Relaxed structures: Sc4Te4Se

In Sc4Te4Se, a fraction x of the Te atoms was replaced by S. Every composition used one cell of 18 atoms with 8 of these sites, and the atoms and the lattice relaxed.

Sc4Te4Se (P-1), relaxed in r2SCAN (VASP):
{"group": "P-1", "cell": {"a": 4.06, "b": 7.085, "c": 9.086, "alpha": 97.05, "beta": 102.91, "gamma": 106.64}, "sites": [["Sc", "2i", 0.1004, 0.9067, 0.2947], ["Sc", "2i", 0.317, 0.7269, 0.9073], ["Se", "1a", 0, 0, 0], ["Te", "2i", 0.1968, 0.7952, 0.5976], ["Te", "2i", 0.3964, 0.5921, 0.2007]]}

Sc4Te4Se (P-1), relaxed in PBEsol (Quantum ESPRESSO):
{"group": "P-1", "cell": {"a": 3.977, "b": 6.949, "c": 8.907, "alpha": 75.46, "beta": 77.12, "gamma": 73.39}, "sites": [["Sc", "2i", 0.1914, 0.9117, 0.7058], ["Sc", "2i", 0.4069, 0.2762, 0.91], ["Se", "1a", 0, 0, 0], ["Te", "2i", 0.1924, 0.4082, 0.2073], ["Te", "2i", 0.4044, 0.7849, 0.4057]]}

Sc8Te5S3Se2 (P1), relaxed in PBEsol (Quantum ESPRESSO):
18
Lattice="-6.4232 1.9179 -0.0198 0.0196 7.7367 0.0302 -1.6951 -1.9706 -8.3143" pbc="T T T"
Se -8.066 7.686 -8.222
Sc -3.53 -0.194 -7.594
Sc -3.473 3.971 -7.565
S -5.256 5.763 -6.825
Te -5.088 1.89 -6.504
Sc -6.943 3.961 -5.936
Sc -6.788 7.559 -5.628
Te -2.326 -0.038 -4.996
Te -2.441 3.852 -4.909
Te -5.639 3.832 -3.41
S -5.976 7.717 -3.164
Sc -1.111 0.036 -2.418
Sc -1.07 3.825 -2.423
Te -3.031 5.796 -1.82
S -2.852 1.922 -1.615
Sc -4.681 7.887 -0.91
Sc -4.624 3.687 -0.779
Se -6.406 5.79 -0.021

Sc8Te3S5Se2 (P1), relaxed in PBEsol (Quantum ESPRESSO):
18
Lattice="-6.2981 1.879 -0.0797 0.0077 7.5417 -0.0162 -1.7212 -1.8699 -8.1172" pbc="T T T"
Se -1.805 5.668 -7.998
Sc -3.631 0.044 -7.366
Sc -3.507 3.751 -7.091
S -5.227 5.681 -6.697
S -5.219 1.881 -6.561
Sc -6.838 3.822 -5.869
Sc -6.742 7.514 -5.645
S -2.111 3.781 -4.934
Te -2.478 0.036 -4.812
Te -5.374 3.73 -3.478
S -5.816 7.544 -3.249
Sc -1.08 3.691 -2.617
Sc -1.05 0.076 -2.42
Te -2.887 5.647 -1.678
S -2.808 1.891 -1.632
Sc -4.63 7.71 -0.96
Sc -4.56 3.601 -0.769
Se -0.039 3.781 -0.068

Sc4TeS3Se (P-1), relaxed in PBEsol (Quantum ESPRESSO):
{"group": "P-1", "cell": {"a": 6.48, "b": 7.399, "c": 8.483, "alpha": 102.44, "beta": 98.5, "gamma": 106.76}, "sites": [["S", "2i", 0.1832, 0.6439, 0.3929], ["S", "2i", 0.3927, 0.0482, 0.8017], ["S", "2i", 0.3933, 0.5528, 0.8182], ["Sc", "2i", 0.1031, 0.2078, 0.7101], ["Sc", "2i", 0.1109, 0.694, 0.6847], ["Sc", "2i", 0.3161, 0.6094, 0.1172], ["Sc", "2i", 0.3241, 0.1035, 0.095], ["Se", "2i", 0.0026, 0.7481, 0.9912], ["Te", "2i", 0.2451, 0.1669, 0.4143]]}

Sc4S4Se (P-1), relaxed in r2SCAN (VASP):
{"group": "P-1", "cell": {"a": 3.718, "b": 6.495, "c": 8.302, "alpha": 97.01, "beta": 102.92, "gamma": 106.63}, "sites": [["S", "2i", 0.2101, 0.8139, 0.6056], ["S", "2i", 0.4003, 0.6044, 0.1965], ["Sc", "2i", 0.1037, 0.8945, 0.3132], ["Sc", "2i", 0.285, 0.6836, 0.8862], ["Se", "1a", 0, 0, 0]]}

Sc4S4Se (P-1), relaxed in PBEsol (Quantum ESPRESSO):
{"group": "P-1", "cell": {"a": 3.663, "b": 6.395, "c": 8.178, "alpha": 97.1, "beta": 102.94, "gamma": 106.63}, "sites": [["S", "2i", 0.2059, 0.8072, 0.6039], ["S", "2i", 0.4024, 0.6053, 0.1997], ["Sc", "2i", 0.1053, 0.8975, 0.3136], ["Sc", "2i", 0.2852, 0.6825, 0.8877], ["Se", "1a", 0, 0, 0]]}
